Relaxed structures: WMoSeTe3

One point defect at a time was put into WMoSeTe3: Te vacancy (site 3 of 3); W vacancy; O interstitial. The perfect cell has 24 atoms. Its lattice was held, and the atoms relaxed.

A neutral W vacancy in WMoSeTe3 (P3m1), 24-atom cell, relaxed in rev-vdW-DF2 (VASP):
{"group": "P3m1", "cell": {"a": 6.955, "c": 13.814}, "sites": [["Mo", "1b", "1/3", "2/3", 0.2624], ["Mo", "3d", 0.3323, 0.1661, 0.2624], ["Se", "1a", 0, 0, 0.3788], ["Se", "3d", 0.5007, 0.0014, 0.3781], ["Te", "1a", 0, 0, 0.1276], ["Te", "1b", "1/3", "2/3", 0.5915], ["Te", "1b", "1/3", "2/3", 0.8998], ["Te", "3d", 0.3349, 0.1675, 0.6224], ["Te", "3d", 0.336, 0.168, 0.8695], ["Te", "3d", 0.5006, 0.0012, 0.1287], ["W", "3d", 0.0516, 0.5258, 0.7457]]}

A neutral O interstitial in WMoSeTe3 (P3m1), 24-atom cell, relaxed in rev-vdW-DF2 (VASP):
25
Lattice="6.955 0 0 -3.4775 6.0232 0 0 0 13.8141" pbc="T T T"
Te 5.236 0.982 1.648
Te 0.083 4.1 1.65
Te 3.434 4.1 1.65
Te 1.759 1.052 1.656
O -1.719 3.061 3.531
Mo 0.065 2.03 3.563
Mo 3.452 2.03 3.563
Mo -1.719 5.12 3.564
Mo 1.759 5.071 3.569
Se 5.236 0.956 5.215
Se 1.759 1.052 5.208
Se 0.106 4.114 5.213
Se 3.411 4.114 5.213
Te 0.019 2.058 8.405
Te 3.499 2.058 8.405
Te -1.719 5.068 8.406
Te 1.759 5.068 8.403
W 1.759 1.054 10.251
W 5.236 1.051 10.252
W 0.021 4.065 10.252
W 3.497 4.065 10.252
Te 0.019 2.057 12.095
Te 3.498 2.057 12.095
Te -1.719 5.069 12.095
Te 1.759 5.068 12.097
